Relaxed structures: Cd2HgZnS4

In Cd2HgZnS4, every Cd atom was replaced by Mg or Pb. Each began in the structure of Cd2HgZnS4, and the atoms and the lattice relaxed within its symmetry.

Pb2HgZnS4 (Cm), held on the lattice of Cd2HgZnS4, relaxed in PBEsol:
{"group": "Cm", "cell": {"a": 25.762, "b": 3.814, "c": 7.126, "beta": 90.21}, "sites": [["Hg", "2a", 0.1207, 0.5, 0.7746], ["Hg", "2a", 0.4975, 0.5, 0.9342], ["Pb", "2a", 0.0035, 0.5, 0.4499], ["Pb", "2a", 0.2438, 0.5, 0.2362], ["Pb", "2a", 0.3735, 0, 0.1009], ["Pb", "2a", 0.3748, 0.5, 0.5967], ["S", "2a", 0.0645, 0, 0.6753], ["S", "2a", 0.0726, 0.5, 0.1371], ["S", "2a", 0.1809, 0, 0.4003], ["S", "2a", 0.2109, 0.5, 0.8389], ["S", "2a", 0.3032, 0, 0.4697], ["S", "2a", 0.321, 0.5, 0.9141], ["S", "2a", 0.4395, 0, 0.7892], ["S", "2a", 0.4528, 0.5, 0.2481], ["Zn", "2a", 0.1059, 0, 0.2566], ["Zn", "2a", 0.235, 0, 0.6781]]}
